K2H2SeS (P1)

This crystal was modelled from LiHSe (Cc) by replacing Li by K, then replacing 50% of the Se by S in an ordered pattern.

Method
PBEsol: plane-wave DFT (VASP), gave the structure
HSE06: hybrid DFT (VASP), at the PBEsol geometry
r2SCAN: meta-GGA DFT (VASP), relaxed for itself

Computing times, on virtual CPUs of a shared Intel Xeon server
Method | k-points | One run
PBEsol (VASP) | 4×4×4 | not given
r2SCAN (VASP) | 4×4×4 | not given
r2SCAN (GPAW) | 4×4×4 | 18 min on 8 CPUs
HSE06 (VASP) | 2×2×2 | not given
One run is the wall time to compute the 12-atom cell from scratch, at fixed geometry with those k-points, plus any analysis of its bands, orbitals and charges, which differs between methods.

The relaxed crystal lies within 0.1 Å of the higher symmetry C2. In a test of crystals so near a higher symmetry, about one in twenty had stopped over 1 meV per atom short of its minimum. The formation energy's elemental references include the S8 molecule.

Structure
The crystal is triclinic, P1 (No. 1), with a = 6.705 Å, b = 6.786 Å, c = 9.806 Å, α = 70.0°, β = 70.2°, γ = 90.0°. Its sites are H (0.214, 0.539, 0.731), (0.716, 0.035, 0.735), (0.464, 0.979, 0.231), (0.970, 0.484, 0.229); K (0.498, 0.495, 0.982), (0.998, 0.024, 0.983), (0.262, 0.258, 0.483), (0.731, 0.758, 0.482); S (0.358, 0.398, 0.733), (0.608, 0.120, 0.232); Se (0.875, 0.882, 0.732), (0.125, 0.636, 0.233). K has 2 S at 3.16 and 2 Se at 3.26 to 3.27 Å.

Properties
Method | Band gap (eV) | Formation energy (eV/atom) | Volume per atom (Å³) | Harmonic-mean electron mass (m_e)
PBEsol | 2.80 | −0.693 | 32.58 | 0.477
HSE06 | 3.86 | n/a | n/a | n/a
r2SCAN | 3.25 | −0.809 | 33.51 | 0.493

In PBEsol the gap is nearly direct in this ordered cell; the valence edge is mainly Se p and S p. MN12-L in the program VASP has no result, as it failed a test of convergence. The hybrid DSH in the program VASP has no result, as it needs a permittivity, and no sound one was reached.